Relaxed structures: In

The crystal structure of In was changed from I4/mmm to Cmcm, R-3m or hcp. The composition was held, and the atoms and the lattice relaxed within each structure's symmetry.

In (I4/mmm), relaxed in vdW-DF-C09 (SIESTA) (doubtful: the k-mesh, or the interpolation on it, may be too coarse):
{"group": "I4/mmm", "cell": {"a": 3.221, "c": 5.089}, "sites": [["In", "2a", 0, 0, 0]]}

In (Cmcm), relaxed in vdW-DF-C09 (SIESTA) (doubtful: the k-mesh, or the interpolation on it, may be too coarse):
{"group": "Cmcm", "cell": {"a": 3.584, "b": 5.575, "c": 5.336}, "sites": [["In", "4c", 0, 0.1903, 0.75]]}

In (R-3m), relaxed in vdW-DF-C09 (SIESTA):
{"group": "R-3m", "cell": {"a": 3.349, "c": 24.565}, "sites": [["In", "3a", 0, 0, 0], ["In", "6c", 0, 0, 0.2218]]}

In (P63/mmc), relaxed in vdW-DF-C09 (SIESTA) (doubtful: the k-mesh, or the interpolation on it, may be too coarse):
{"group": "P6_3/mmc", "cell": {"a": 3.399, "c": 5.338}, "sites": [["In", "2c", "1/3", "2/3", 0.25]]}
